Relaxed structures: Zn2STe

Biaxial strain was applied to Zn2STe in the (11-20) plane. Positive strain is tensile. The atoms and the rest of the lattice relaxed, so that the only stress is the imposed one.

Zn2STe (P3m1), relaxed in HSE06:
{"group": "P3m1", "cell": {"a": 4.095, "c": 20.107}, "sites": [["S", "1b", "1/3", "2/3", 0.2867], ["S", "1b", "1/3", "2/3", 0.9529], ["S", "1c", "2/3", "1/3", 0.8029], ["Te", "1a", 0, 0, 0.1183], ["Te", "1a", 0, 0, 0.6345], ["Te", "1c", "2/3", "1/3", 0.4518], ["Zn", "1a", 0, 0, 0.5035], ["Zn", "1a", 0, 0, 0.9862], ["Zn", "1b", "1/3", "2/3", 0.1705], ["Zn", "1b", "1/3", "2/3", 0.836], ["Zn", "1c", "2/3", "1/3", 0.3198], ["Zn", "1c", "2/3", "1/3", 0.6867]]}

Zn2STe (P3m1), relaxed in HISS:
{"group": "P3m1", "cell": {"a": 4.069, "c": 19.985}, "sites": [["S", "1b", "1/3", "2/3", 0.2867], ["S", "1b", "1/3", "2/3", 0.9529], ["S", "1c", "2/3", "1/3", 0.8029], ["Te", "1a", 0, 0, 0.1183], ["Te", "1a", 0, 0, 0.6346], ["Te", "1c", "2/3", "1/3", 0.4518], ["Zn", "1a", 0, 0, 0.5035], ["Zn", "1a", 0, 0, 0.9862], ["Zn", "1b", "1/3", "2/3", 0.1705], ["Zn", "1b", "1/3", "2/3", 0.836], ["Zn", "1c", "2/3", "1/3", 0.3198], ["Zn", "1c", "2/3", "1/3", 0.6868]]}

Zn2STe (P3m1), -2.4% biaxial strain in the (11-20) plane, relaxed in HSE06:
{"group": "Cm", "cell": {"a": 6.923, "b": 4.18, "c": 19.624, "beta": 90.0}, "sites": [["S", "2a", 0.1738, 0.5, 0.8041], ["S", "2a", 0.3255, 0, 0.2877], ["S", "2a", 0.3308, 0, 0.9537], ["Te", "2a", 0.0163, 0, 0.6351], ["Te", "2a", 0.1697, 0.5, 0.4521], ["Te", "2a", 0.482, 0.5, 0.1186], ["Zn", "2a", 0.0102, 0, 0.5028], ["Zn", "2a", 0.1624, 0.5, 0.3188], ["Zn", "2a", 0.1759, 0.5, 0.6865], ["Zn", "2a", 0.3224, 0, 0.17], ["Zn", "2a", 0.3369, 0, 0.8353], ["Zn", "2a", 0.4942, 0.5, 0.9852]]}

Zn2STe (P3m1), -2.4% biaxial strain in the (11-20) plane, relaxed in PBEsol:
{"group": "Cm", "cell": {"a": 6.833, "b": 4.13, "c": 19.379, "beta": 90.0}, "sites": [["S", "2a", 0.1753, 0.5, 0.8046], ["S", "2a", 0.3242, 0, 0.2879], ["S", "2a", 0.3315, 0, 0.9539], ["Te", "2a", 0.0178, 0, 0.6352], ["Te", "2a", 0.1692, 0.5, 0.4518], ["Te", "2a", 0.4801, 0.5, 0.1184], ["Zn", "2a", 0.01, 0, 0.503], ["Zn", "2a", 0.1617, 0.5, 0.3183], ["Zn", "2a", 0.1772, 0.5, 0.6869], ["Zn", "2a", 0.3208, 0, 0.1702], ["Zn", "2a", 0.3378, 0, 0.8351], ["Zn", "2a", 0.4944, 0.5, 0.9848]]}

Zn2STe (P3m1), -2.4% biaxial strain in the (11-20) plane, relaxed in r2SCAN:
{"group": "Cm", "cell": {"a": 6.887, "b": 4.159, "c": 19.502, "beta": 90.0}, "sites": [["S", "2a", 0.1742, 0.5, 0.8043], ["S", "2a", 0.3251, 0, 0.2877], ["S", "2a", 0.3308, 0, 0.9537], ["Te", "2a", 0.0169, 0, 0.6353], ["Te", "2a", 0.1697, 0.5, 0.4521], ["Te", "2a", 0.4812, 0.5, 0.1186], ["Zn", "2a", 0.0103, 0, 0.5029], ["Zn", "2a", 0.1622, 0.5, 0.3186], ["Zn", "2a", 0.1765, 0.5, 0.6867], ["Zn", "2a", 0.3217, 0, 0.17], ["Zn", "2a", 0.3372, 0, 0.8352], ["Zn", "2a", 0.4941, 0.5, 0.985]]}

Zn2STe (P3m1), -2.4% biaxial strain in the (11-20) plane, relaxed in HISS:
{"group": "Cm", "cell": {"a": 6.879, "b": 4.153, "c": 19.506, "beta": 90.0}, "sites": [["S", "2a", 0.1736, 0.5, 0.8041], ["S", "2a", 0.3257, 0, 0.2876], ["S", "2a", 0.3305, 0, 0.9537], ["Te", "2a", 0.0159, 0, 0.6352], ["Te", "2a", 0.17, 0.5, 0.4521], ["Te", "2a", 0.4825, 0.5, 0.1187], ["Zn", "2a", 0.0104, 0, 0.5029], ["Zn", "2a", 0.1626, 0.5, 0.3189], ["Zn", "2a", 0.1755, 0.5, 0.6865], ["Zn", "2a", 0.3229, 0, 0.17], ["Zn", "2a", 0.3367, 0, 0.8353], ["Zn", "2a", 0.4939, 0.5, 0.9852]]}

Zn2STe (P3m1), -1.2% biaxial strain in the (11-20) plane, relaxed in HSE06:
{"group": "Cm", "cell": {"a": 7.008, "b": 4.135, "c": 19.865, "beta": 90.0}, "sites": [["S", "2a", 0.1697, 0.5, 0.8035], ["S", "2a", 0.3298, 0, 0.2872], ["S", "2a", 0.3321, 0, 0.9533], ["Te", "2a", 0.0072, 0, 0.6348], ["Te", "2a", 0.168, 0.5, 0.4519], ["Te", "2a", 0.4922, 0.5, 0.1184], ["Zn", "2a", 0.0047, 0, 0.5032], ["Zn", "2a", 0.1647, 0.5, 0.3193], ["Zn", "2a", 0.1705, 0.5, 0.6866], ["Zn", "2a", 0.3288, 0, 0.1703], ["Zn", "2a", 0.3349, 0, 0.8357], ["Zn", "2a", 0.4973, 0.5, 0.9857]]}

Zn2STe (P3m1), -1.2% biaxial strain in the (11-20) plane, relaxed in PBEsol:
{"group": "Cm", "cell": {"a": 6.917, "b": 4.083, "c": 19.617, "beta": 90.0}, "sites": [["S", "2a", 0.17, 0.5, 0.8039], ["S", "2a", 0.3297, 0, 0.2874], ["S", "2a", 0.3322, 0, 0.9534], ["Te", "2a", 0.0076, 0, 0.6348], ["Te", "2a", 0.1681, 0.5, 0.4517], ["Te", "2a", 0.4914, 0.5, 0.1182], ["Zn", "2a", 0.0049, 0, 0.5034], ["Zn", "2a", 0.1649, 0.5, 0.3189], ["Zn", "2a", 0.1708, 0.5, 0.6871], ["Zn", "2a", 0.3282, 0, 0.1705], ["Zn", "2a", 0.3348, 0, 0.8355], ["Zn", "2a", 0.4972, 0.5, 0.9853]]}

Zn2STe (P3m1), -1.2% biaxial strain in the (11-20) plane, relaxed in r2SCAN:
{"group": "Cm", "cell": {"a": 6.972, "b": 4.114, "c": 19.742, "beta": 90.0}, "sites": [["S", "2a", 0.1698, 0.5, 0.8037], ["S", "2a", 0.3299, 0, 0.2872], ["S", "2a", 0.3321, 0, 0.9532], ["Te", "2a", 0.0075, 0, 0.6349], ["Te", "2a", 0.1681, 0.5, 0.4519], ["Te", "2a", 0.4916, 0.5, 0.1184], ["Zn", "2a", 0.0048, 0, 0.5033], ["Zn", "2a", 0.1649, 0.5, 0.3192], ["Zn", "2a", 0.1708, 0.5, 0.6868], ["Zn", "2a", 0.3283, 0, 0.1703], ["Zn", "2a", 0.3349, 0, 0.8355], ["Zn", "2a", 0.4973, 0.5, 0.9855]]}

Zn2STe (P3m1), -1.2% biaxial strain in the (11-20) plane, relaxed in HISS:
{"group": "Cm", "cell": {"a": 6.964, "b": 4.109, "c": 19.745, "beta": 90.0}, "sites": [["S", "2a", 0.1696, 0.5, 0.8035], ["S", "2a", 0.33, 0, 0.2871], ["S", "2a", 0.3321, 0, 0.9533], ["Te", "2a", 0.007, 0, 0.6348], ["Te", "2a", 0.1681, 0.5, 0.452], ["Te", "2a", 0.4922, 0.5, 0.1185], ["Zn", "2a", 0.0047, 0, 0.5032], ["Zn", "2a", 0.1649, 0.5, 0.3194], ["Zn", "2a", 0.1704, 0.5, 0.6866], ["Zn", "2a", 0.3288, 0, 0.1703], ["Zn", "2a", 0.3348, 0, 0.8357], ["Zn", "2a", 0.4973, 0.5, 0.9857]]}

Zn2STe (P3m1), +1.2% biaxial strain in the (11-20) plane, relaxed in HSE06:
{"group": "Cm", "cell": {"a": 7.178, "b": 4.06, "c": 20.347, "beta": 90.0}, "sites": [["S", "2a", 0.1639, 0.5, 0.7137], ["S", "2a", 0.1657, 0.5, 0.0474], ["S", "2a", 0.3356, 0, 0.1976], ["Te", "2a", 0.0057, 0, 0.3657], ["Te", "2a", 0.3342, 0, 0.5483], ["Te", "2a", 0.4938, 0.5, 0.8818], ["Zn", "2a", 0.0039, 0, 0.4962], ["Zn", "2a", 0.1634, 0.5, 0.8293], ["Zn", "2a", 0.168, 0.5, 0.1637], ["Zn", "2a", 0.3316, 0, 0.6798], ["Zn", "2a", 0.3361, 0, 0.3132], ["Zn", "2a", 0.4981, 0.5, 0.0134]]}

Zn2STe (P3m1), +1.2% biaxial strain in the (11-20) plane, relaxed in PBEsol:
{"group": "Cm", "cell": {"a": 7.085, "b": 4.005, "c": 20.094, "beta": 90.0}, "sites": [["S", "2a", 0.1641, 0.5, 0.7136], ["S", "2a", 0.1657, 0.5, 0.0474], ["S", "2a", 0.3356, 0, 0.1973], ["Te", "2a", 0.0055, 0, 0.3657], ["Te", "2a", 0.3342, 0, 0.5485], ["Te", "2a", 0.4939, 0.5, 0.8821], ["Zn", "2a", 0.004, 0, 0.496], ["Zn", "2a", 0.1637, 0.5, 0.829], ["Zn", "2a", 0.1676, 0.5, 0.1639], ["Zn", "2a", 0.3322, 0, 0.6801], ["Zn", "2a", 0.3357, 0, 0.3127], ["Zn", "2a", 0.4979, 0.5, 0.0137]]}

Zn2STe (P3m1), +1.2% biaxial strain in the (11-20) plane, relaxed in r2SCAN:
{"group": "Cm", "cell": {"a": 7.141, "b": 4.038, "c": 20.221, "beta": 90.0}, "sites": [["S", "2a", 0.1639, 0.5, 0.7137], ["S", "2a", 0.1656, 0.5, 0.0475], ["S", "2a", 0.3357, 0, 0.1975], ["Te", "2a", 0.0058, 0, 0.3655], ["Te", "2a", 0.3342, 0, 0.5483], ["Te", "2a", 0.4936, 0.5, 0.8818], ["Zn", "2a", 0.0039, 0, 0.4961], ["Zn", "2a", 0.1632, 0.5, 0.8293], ["Zn", "2a", 0.168, 0.5, 0.1638], ["Zn", "2a", 0.3317, 0, 0.6799], ["Zn", "2a", 0.3362, 0, 0.313], ["Zn", "2a", 0.498, 0.5, 0.0136]]}

Zn2STe (P3m1), +1.2% biaxial strain in the (11-20) plane, relaxed in HISS:
{"group": "Cm", "cell": {"a": 7.133, "b": 4.034, "c": 20.225, "beta": 90.0}, "sites": [["S", "2a", 0.164, 0.5, 0.7137], ["S", "2a", 0.1656, 0.5, 0.0475], ["S", "2a", 0.3356, 0, 0.1976], ["Te", "2a", 0.0056, 0, 0.3656], ["Te", "2a", 0.3343, 0, 0.5483], ["Te", "2a", 0.4938, 0.5, 0.8818], ["Zn", "2a", 0.0039, 0, 0.4962], ["Zn", "2a", 0.1635, 0.5, 0.8293], ["Zn", "2a", 0.1679, 0.5, 0.1637], ["Zn", "2a", 0.3317, 0, 0.6798], ["Zn", "2a", 0.336, 0, 0.3131], ["Zn", "2a", 0.4981, 0.5, 0.0134]]}

Zn2STe (P3m1), +2.4% biaxial strain in the (11-20) plane, relaxed in HSE06:
{"group": "Cm", "cell": {"a": 7.263, "b": 4.028, "c": 20.589, "beta": 90.0}, "sites": [["S", "2a", 0.162, 0.5, 0.714], ["S", "2a", 0.165, 0.5, 0.0477], ["S", "2a", 0.3371, 0, 0.198], ["Te", "2a", 0.01, 0, 0.3658], ["Te", "2a", 0.3345, 0, 0.5483], ["Te", "2a", 0.4891, 0.5, 0.8819], ["Zn", "2a", 0.0069, 0, 0.496], ["Zn", "2a", 0.1613, 0.5, 0.8291], ["Zn", "2a", 0.1692, 0.5, 0.1634], ["Zn", "2a", 0.33, 0, 0.6795], ["Zn", "2a", 0.3377, 0, 0.3131], ["Zn", "2a", 0.4973, 0.5, 0.013]]}

Zn2STe (P3m1), +2.4% biaxial strain in the (11-20) plane, relaxed in PBEsol:
{"group": "Cm", "cell": {"a": 7.169, "b": 3.972, "c": 20.332, "beta": 90.0}, "sites": [["S", "2a", 0.1617, 0.5, 0.714], ["S", "2a", 0.1649, 0.5, 0.0477], ["S", "2a", 0.3377, 0, 0.1978], ["Te", "2a", 0.0106, 0, 0.3659], ["Te", "2a", 0.335, 0, 0.5486], ["Te", "2a", 0.4882, 0.5, 0.8821], ["Zn", "2a", 0.0078, 0, 0.4957], ["Zn", "2a", 0.1607, 0.5, 0.8289], ["Zn", "2a", 0.1688, 0.5, 0.1635], ["Zn", "2a", 0.3307, 0, 0.68], ["Zn", "2a", 0.3378, 0, 0.3125], ["Zn", "2a", 0.4962, 0.5, 0.0134]]}

Zn2STe (P3m1), +2.4% biaxial strain in the (11-20) plane, relaxed in r2SCAN:
{"group": "Cm", "cell": {"a": 7.226, "b": 4.007, "c": 20.461, "beta": 90.0}, "sites": [["S", "2a", 0.1619, 0.5, 0.7141], ["S", "2a", 0.1648, 0.5, 0.0478], ["S", "2a", 0.3374, 0, 0.1979], ["Te", "2a", 0.0104, 0, 0.3657], ["Te", "2a", 0.3347, 0, 0.5483], ["Te", "2a", 0.4886, 0.5, 0.8819], ["Zn", "2a", 0.0071, 0, 0.4959], ["Zn", "2a", 0.1609, 0.5, 0.8291], ["Zn", "2a", 0.1692, 0.5, 0.1635], ["Zn", "2a", 0.3302, 0, 0.6796], ["Zn", "2a", 0.3381, 0, 0.3129], ["Zn", "2a", 0.4969, 0.5, 0.0132]]}

Zn2STe (P3m1), +2.4% biaxial strain in the (11-20) plane, relaxed in HISS:
{"group": "Cm", "cell": {"a": 7.218, "b": 4.003, "c": 20.465, "beta": 90.0}, "sites": [["S", "2a", 0.1621, 0.5, 0.7141], ["S", "2a", 0.1648, 0.5, 0.0478], ["S", "2a", 0.3371, 0, 0.1981], ["Te", "2a", 0.0099, 0, 0.3658], ["Te", "2a", 0.3347, 0, 0.5483], ["Te", "2a", 0.4892, 0.5, 0.8818], ["Zn", "2a", 0.007, 0, 0.496], ["Zn", "2a", 0.1614, 0.5, 0.8291], ["Zn", "2a", 0.1691, 0.5, 0.1634], ["Zn", "2a", 0.33, 0, 0.6795], ["Zn", "2a", 0.3376, 0, 0.3131], ["Zn", "2a", 0.4971, 0.5, 0.0131]]}

Zn2STe (P3m1), +2.4% biaxial strain in the (11-20) plane, other dimensions held, relaxed in HSE06:
{"group": "Cm", "cell": {"a": 7.263, "b": 4.095, "c": 20.589, "beta": 90.0}, "sites": [["S", "2a", 0.164, 0.5, 0.714], ["S", "2a", 0.1657, 0.5, 0.0476], ["S", "2a", 0.3354, 0, 0.198], ["Te", "2a", 0.0057, 0, 0.3656], ["Te", "2a", 0.3339, 0, 0.548], ["Te", "2a", 0.4937, 0.5, 0.8815], ["Zn", "2a", 0.0039, 0, 0.4963], ["Zn", "2a", 0.1636, 0.5, 0.8294], ["Zn", "2a", 0.1684, 0.5, 0.1635], ["Zn", "2a", 0.331, 0, 0.6795], ["Zn", "2a", 0.3358, 0, 0.3134], ["Zn", "2a", 0.4988, 0.5, 0.0131]]}

Zn2STe (P3m1), +2.4% biaxial strain in the (11-20) plane, other dimensions held, relaxed in PBEsol:
{"group": "Cm", "cell": {"a": 7.169, "b": 4.042, "c": 20.332, "beta": 90.0}, "sites": [["S", "2a", 0.1638, 0.5, 0.7139], ["S", "2a", 0.1657, 0.5, 0.0476], ["S", "2a", 0.3358, 0, 0.1978], ["Te", "2a", 0.0061, 0, 0.3656], ["Te", "2a", 0.3341, 0, 0.5482], ["Te", "2a", 0.4932, 0.5, 0.8817], ["Zn", "2a", 0.0042, 0, 0.4961], ["Zn", "2a", 0.1632, 0.5, 0.8292], ["Zn", "2a", 0.1682, 0.5, 0.1637], ["Zn", "2a", 0.3314, 0, 0.6799], ["Zn", "2a", 0.336, 0, 0.313], ["Zn", "2a", 0.4982, 0.5, 0.0134]]}

Zn2STe (P3m1), +2.4% biaxial strain in the (11-20) plane, other dimensions held, relaxed in r2SCAN:
{"group": "Cm", "cell": {"a": 7.226, "b": 4.074, "c": 20.461, "beta": 90.0}, "sites": [["S", "2a", 0.1639, 0.5, 0.714], ["S", "2a", 0.1656, 0.5, 0.0477], ["S", "2a", 0.3356, 0, 0.1979], ["Te", "2a", 0.006, 0, 0.3654], ["Te", "2a", 0.334, 0, 0.548], ["Te", "2a", 0.4934, 0.5, 0.8815], ["Zn", "2a", 0.004, 0, 0.4962], ["Zn", "2a", 0.1633, 0.5, 0.8294], ["Zn", "2a", 0.1684, 0.5, 0.1636], ["Zn", "2a", 0.3311, 0, 0.6796], ["Zn", "2a", 0.3361, 0, 0.3133], ["Zn", "2a", 0.4986, 0.5, 0.0133]]}

Zn2STe (P3m1), +2.4% biaxial strain in the (11-20) plane, other dimensions held, relaxed in HISS:
{"group": "Cm", "cell": {"a": 7.218, "b": 4.069, "c": 20.465, "beta": 90.0}, "sites": [["S", "2a", 0.1641, 0.5, 0.714], ["S", "2a", 0.1656, 0.5, 0.0477], ["S", "2a", 0.3354, 0, 0.198], ["Te", "2a", 0.0057, 0, 0.3655], ["Te", "2a", 0.334, 0, 0.548], ["Te", "2a", 0.4937, 0.5, 0.8815], ["Zn", "2a", 0.004, 0, 0.4963], ["Zn", "2a", 0.1636, 0.5, 0.8294], ["Zn", "2a", 0.1684, 0.5, 0.1635], ["Zn", "2a", 0.331, 0, 0.6795], ["Zn", "2a", 0.3358, 0, 0.3134], ["Zn", "2a", 0.4988, 0.5, 0.0132]]}
